Relaxed structures: Sc5Ni4Zn

Films of Sc5Ni4Zn were cut with (110) or (101) faces. Each has the bulk's composition, and bare surfaces. Indices refer to the conventional cell of the ordered crystal (P4/mmm). On the cubic axes of the simpler crystal in which Ni and Zn aren't told apart, (110) is of the type {110} and (101) is of the type {510}. The in-plane lattice was held at the bulk's, and all atoms relaxed.

The (101) surface of Sc5Ni4Zn (P4/mmm), 12.4 Å film, relaxed in r2SCAN:
40
Lattice="16.3001 0 0 0 3.1784 0 0 0 24.7665" pbc="T T F"
Sc 9.605 0 6.479
Ni 1.47 1.589 6.905
Sc 12.66 0 7.21
Ni 4.134 1.589 7.399
Zn 7.513 1.589 7.522
Sc 15.831 0 7.704
Ni 10.755 1.589 8.151
Sc 2.489 0 8.569
Sc 5.549 0 8.845
Ni 13.905 1.589 8.843
Sc 8.956 0 9.54
Ni 0.541 1.589 9.612
Sc 12.019 0 10.182
Ni 3.859 1.589 10.274
Sc 15.069 0 10.81
Zn 6.86 1.589 10.796
Ni 10.182 1.589 11.383
Sc 1.823 0 11.526
Sc 4.875 0 12.081
Ni 13.223 1.589 12.054
Sc 8.327 0 12.685
Ni 16.279 1.589 12.713
Sc 11.378 0 13.24
Ni 3.02 1.589 13.383
Sc 14.433 0 13.957
Zn 6.342 1.589 13.971
Ni 9.342 1.589 14.492
Sc 1.183 0 14.584
Sc 4.246 0 15.227
Ni 12.66 1.589 15.155
Sc 7.653 0 15.921
Ni 15.597 1.589 15.923
Sc 10.712 0 16.197
Ni 2.446 1.589 16.616
Sc 13.671 0 17.063
Zn 5.688 1.589 17.244
Ni 9.067 1.589 17.367
Sc 0.542 0 17.556
Ni 11.731 1.589 17.861
Sc 3.597 0 18.287

The (101) surface of Sc5Ni4Zn (P4/mmm), 12.4 Å film, relaxed in PBEsol:
40
Lattice="16.1696 0 0 0 3.1529 0 0 0 24.7665" pbc="T T F"
Sc 9.541 0 6.518
Ni 1.455 1.576 6.957
Sc 12.558 0 7.25
Ni 4.09 1.576 7.437
Zn 7.451 1.576 7.553
Sc 15.698 0 7.735
Ni 10.664 1.576 8.195
Sc 2.465 0 8.609
Sc 5.5 0 8.865
Ni 13.787 1.576 8.883
Sc 8.875 0 9.546
Ni 0.519 1.576 9.636
Sc 11.918 0 10.201
Ni 3.842 1.576 10.298
Sc 14.944 0 10.828
Zn 6.804 1.576 10.801
Ni 10.085 1.576 11.384
Sc 1.815 0 11.535
Sc 4.842 0 12.089
Ni 13.104 1.576 12.059
Sc 8.254 0 12.678
Ni 16.161 1.576 12.707
Sc 11.281 0 13.232
Ni 3.011 1.576 13.383
Sc 14.322 0 13.938
Zn 6.292 1.576 13.965
Ni 9.254 1.576 14.469
Sc 1.178 0 14.566
Ni 12.577 1.576 15.131
Sc 4.221 0 15.22
Sc 7.596 0 15.901
Ni 15.478 1.576 15.883
Sc 10.631 0 16.158
Ni 2.432 1.576 16.571
Sc 13.568 0 17.032
Zn 5.645 1.576 17.214
Ni 9.006 1.576 17.329
Sc 0.538 0 17.517
Ni 11.641 1.576 17.809
Sc 3.555 0 18.249
